Relaxed structures: PbCO3

Films of PbCO3 with (010) faces were cut to different thicknesses. Each has the bulk's composition, and bare surfaces. The in-plane lattice was held at the bulk's, and all atoms relaxed.

The (010) surface of PbCO3 (Pnma), 5.2 Å film, relaxed in PBE (VASP):
20
Lattice="8.568 0 0 0 6.2826 0 0 0 17.8727" pbc="T T F"
O 1.581 0.673 6.636
O 2.703 3.814 6.636
Pb 8.078 1.593 7.712
Pb 4.774 4.735 7.712
C 2.125 0.577 7.766
C 2.159 3.719 7.766
O 3.421 0.482 7.956
O 0.863 3.623 7.956
O 1.37 0.647 8.878
O 2.914 3.788 8.878
O 5.654 2.495 8.995
O 7.198 5.636 8.995
O 7.705 2.66 9.917
O 5.147 5.801 9.917
C 6.409 2.564 10.107
C 6.443 5.705 10.107
Pb 3.794 1.548 10.161
Pb 0.49 4.689 10.161
O 5.865 2.468 11.237
O 6.987 5.61 11.237

The (010) surface of PbCO3 (Pnma), 7.9 Å film, relaxed in PBE (VASP):
30
Lattice="8.568 0 0 0 6.2826 0 0 0 20.4911" pbc="T T F"
O 1.589 0.622 6.569
O 2.695 3.763 6.569
C 2.213 0.554 7.657
C 2.071 3.695 7.657
O 3.507 0.437 7.799
Pb 8.118 1.539 7.778
O 0.777 3.578 7.799
Pb 4.734 4.68 7.778
O 1.519 0.677 8.817
O 2.765 3.819 8.817
O 5.824 2.621 9.115
O 7.028 5.763 9.115
Pb 3.528 1.589 10.246
O 7.766 2.411 10.246
C 6.456 2.577 10.246
Pb 0.756 4.73 10.246
O 5.087 5.553 10.246
C 6.396 5.719 10.246
O 5.824 2.621 11.376
O 7.028 5.763 11.376
O 1.519 0.677 11.674
O 2.765 3.819 11.674
O 3.507 0.437 12.693
Pb 8.118 1.539 12.713
O 0.777 3.578 12.693
Pb 4.734 4.68 12.713
C 2.213 0.554 12.834
C 2.071 3.695 12.834
O 1.589 0.622 13.922
O 2.695 3.763 13.922

The (010) surface of PbCO3 (Pnma), 10.5 Å film, relaxed in PBE (VASP):
40
Lattice="8.568 0 0 0 6.2826 0 0 0 23.1095" pbc="T T F"
O 1.581 0.7 6.58
O 2.703 3.842 6.58
C 2.195 0.633 7.675
Pb 8.111 1.628 7.74
C 2.089 3.774 7.675
Pb 4.741 4.77 7.74
O 3.488 0.525 7.822
O 0.796 3.667 7.822
O 1.491 0.749 8.829
O 2.793 3.89 8.829
O 5.751 2.656 9.089
O 7.101 5.797 9.089
O 7.779 2.551 10.079
O 5.073 5.693 10.079
Pb 3.545 1.626 10.242
C 6.475 2.636 10.166
Pb 0.739 4.767 10.242
C 6.377 5.777 10.166
O 5.913 2.624 11.339
O 6.939 5.765 11.339
O 1.629 0.517 11.771
O 2.655 3.659 11.771
C 2.191 0.505 12.944
Pb 7.829 1.515 12.867
C 2.093 3.647 12.944
Pb 5.023 4.657 12.867
O 3.495 0.59 13.03
O 0.789 3.731 13.03
O 1.467 0.486 14.02
O 2.817 3.627 14.02
O 5.775 2.392 14.28
O 7.077 5.533 14.28
O 7.772 2.616 15.288
O 5.08 5.757 15.288
Pb 3.827 1.513 15.369
C 6.479 2.508 15.435
Pb 0.457 4.654 15.369
C 6.373 5.65 15.435
O 5.865 2.441 16.53
O 6.987 5.582 16.53
